Relaxed structures: CsPdF6

In CsPdF6, one Pd atom in 8 was replaced by Cu or Ir. All runs used one cell of 64 atoms, in which the atoms and the lattice relaxed.

CsPdF6 (R-3m), relaxed in r2SCAN:
{"group": "R-3m", "cell": {"a": 7.94, "c": 7.871}, "sites": [["Cs", "3a", 0, 0, 0], ["F", "18h", 0.1107, 0.2213, 0.64], ["Pd", "3b", 0, 0, 0.5]]}

CsPdF6 (R-3m), relaxed in PBEsol:
{"group": "R-3m", "cell": {"a": 7.96, "c": 7.873}, "sites": [["Cs", "3a", 0, 0, 0], ["F", "18h", 0.1103, 0.2206, 0.6402], ["Pd", "3b", 0, 0, 0.5]]}

CsPdF6 (R-3m), relaxed in HSE06:
{"group": "R-3m", "cell": {"a": 8.039, "c": 8.146}, "sites": [["Cs", "3a", 0, 0, 0], ["F", "18h", 0.1086, 0.2172, 0.6337], ["Pd", "3b", 0, 0, 0.5]]}

Cu substituting for Pd in CsPdF6 (R-3m), 1 in 8, spin-polarized, relaxed in r2SCAN:
{"group": "R-3m", "cell": {"a": 15.852, "c": 15.769}, "sites": [["Cs", "6c", 0, 0, 0.2478], ["Cs", "18h", 0.0028, 0.5014, 0.7494], ["Cu", "3a", 0, 0, 0], ["F", "18h", 0.0522, 0.1043, 0.065], ["F", "18h", 0.0555, 0.111, 0.5695], ["F", "18h", 0.1109, 0.5555, 0.9301], ["F", "18h", 0.1109, 0.5555, 0.4302], ["F", "36i", 0.055, 0.4441, 0.5697], ["F", "36i", 0.0555, 0.4446, 0.0697], ["Pd", "3b", 0, 0, 0.5], ["Pd", "9d", 0, 0.5, 0.5], ["Pd", "9e", 0, 0.5, 0]]}

Cu substituting for Pd in CsPdF6 (R-3m), 1 in 8, spin-polarized, relaxed in PBEsol:
{"group": "R-3m", "cell": {"a": 15.899, "c": 15.738}, "sites": [["Cs", "6c", 0, 0, 0.2473], ["Cs", "18h", 0.0029, 0.5014, 0.7493], ["Cu", "3a", 0, 0, 0], ["F", "18h", 0.0522, 0.1044, 0.0657], ["F", "18h", 0.0552, 0.1105, 0.5699], ["F", "18h", 0.1103, 0.5551, 0.4297], ["F", "18h", 0.1103, 0.5552, 0.9297], ["F", "36i", 0.055, 0.4445, 0.5701], ["F", "36i", 0.0553, 0.4448, 0.0701], ["Pd", "3b", 0, 0, 0.5], ["Pd", "9d", 0, 0.5, 0.5], ["Pd", "9e", 0, 0.5, 0]]}

Ir substituting for Pd in CsPdF6 (R-3m), 1 in 8, spin-polarized, relaxed in r2SCAN:
{"group": "R-3m", "cell": {"a": 15.907, "c": 15.836}, "sites": [["Cs", "6c", 0, 0, 0.261], ["Cs", "18h", 0.0062, 0.5031, 0.2491], ["F", "18h", 0.0545, 0.109, 0.0682], ["F", "18h", 0.0554, 0.1108, 0.5696], ["F", "18h", 0.1101, 0.555, 0.9292], ["F", "18h", 0.111, 0.5555, 0.431], ["F", "36i", 0.0557, 0.2771, 0.4024], ["F", "36i", 0.0558, 0.277, 0.9033], ["Ir", "3a", 0, 0, 0], ["Pd", "3b", 0, 0, 0.5], ["Pd", "9d", 0, 0.5, 0.5], ["Pd", "9e", 0, 0.5, 0]]}

Ir substituting for Pd in CsPdF6 (R-3m), 1 in 8, spin-polarized, relaxed in PBEsol:
{"group": "R-3m", "cell": {"a": 15.965, "c": 15.831}, "sites": [["Cs", "6c", 0, 0, 0.2619], ["Cs", "18h", 0.0078, 0.5039, 0.249], ["F", "18h", 0.0545, 0.109, 0.0686], ["F", "18h", 0.0551, 0.1102, 0.5699], ["F", "18h", 0.1098, 0.5549, 0.9297], ["F", "18h", 0.1103, 0.5552, 0.4303], ["F", "36i", 0.0554, 0.4452, 0.0697], ["F", "36i", 0.056, 0.4458, 0.57], ["Ir", "3a", 0, 0, 0], ["Pd", "3b", 0, 0, 0.5], ["Pd", "9d", 0, 0.5, 0.5], ["Pd", "9e", 0, 0.5, 0]]}
